Crystal record: TiW3CN3 (Amm2)

This crystal was derived from NbW3CN3 (Amm2; itself made from WN by substitution) by replacing Nb by Ti.

The geometry is from r2SCAN (500 eV cutoff) under symmetry constraints. Values from the hybrid HSE06 follow a separate relaxation.

Computing times, on virtual CPUs of a shared Intel Xeon server
Method | k-points | One run
r2SCAN | 14×8×8 | 3.5 min on 1 CPU
HSE06 | 11×7×7 | 87 s on 6 CPUs
PBEsol+DMFT (w2dynamics) | 14×8×8 | not given
One run is the wall time to compute the 8-atom cell from scratch, at fixed geometry with those k-points, plus any analysis of its bands, orbitals and charges, which differs between methods. DMFT's k-points and times are for primitive cells, which can have fewer atoms, and one run covers its bands and all the iterations of its loop.

The formation energy's elemental references include diamond-cubic C. The resistivity is only the part that phonons cause in a perfect, ordered crystal, by the Boltzmann equation with harmonic phonons and no thermal expansion. In tests, half of 74 compounds measured 1.1 to 2 times r2SCAN's value, or 1.2 to 2.1 times PBEsol's, in part from their defects. A quarter measured more, carbides often several times as much, and a few about a third less than was computed. Spin-orbit coupling is left out, and can matter with W: in tests with Ta, W, Re, Ir and Pt, leaving it out put the resistivity 4 to 36% low. The mean over directions is the inverse of the mean conductivity, and is near a polycrystal's value. HSE06 tends to make a metal's bands too wide and its moments too large, so a GGA is often nearer to measurement.

data_TiW3CN3
_symmetry_space_group_name_H-M 'Amm2'
_symmetry_Int_Tables_number 38
_cell_length_a 2.804
_cell_length_b 5.757
_cell_length_c 9.989
_cell_angle_alpha 90
_cell_angle_beta 90
_cell_angle_gamma 90
loop_
_atom_site_label
_atom_site_fract_x
_atom_site_fract_y
_atom_site_fract_z
C1 0 0 0.1675
N1 0 0.2483 0.4171
N2 0 0 0.666
Ti1 0.5 0 0.9999
W1 0.5 0.2471 0.2501
W2 0.5 0 0.4988

At 0 K, r2SCAN finds no imaginary vibration in a supercell of 160 atoms.

Property | Method and value
Formation energy (eV/atom) | r2SCAN gives −0.673, HSE06 gives −0.595
Volume per atom (Å³) | r2SCAN gives 10.08, HSE06 gives 9.93
Resistivity from phonons at 300 K (mean over directions), in μΩ cm | r2SCAN gives 27.4

It has no band gap in r2SCAN, and the states at the Fermi level are mainly W d. It has none in HSE06 either. Dynamical mean-field theory (PBEsol+DMFT in w2dynamics; U = 4.6 eV and J = 0.57 eV on Ti d; a static U of 6 eV on N p) describes the paramagnet at 600 K. Such results depend on U and J, and some true Mott insulators stay metals. The paramagnet is a Fermi liquid. It has a mass enhancement of 1.0 and no large unscreened d moment.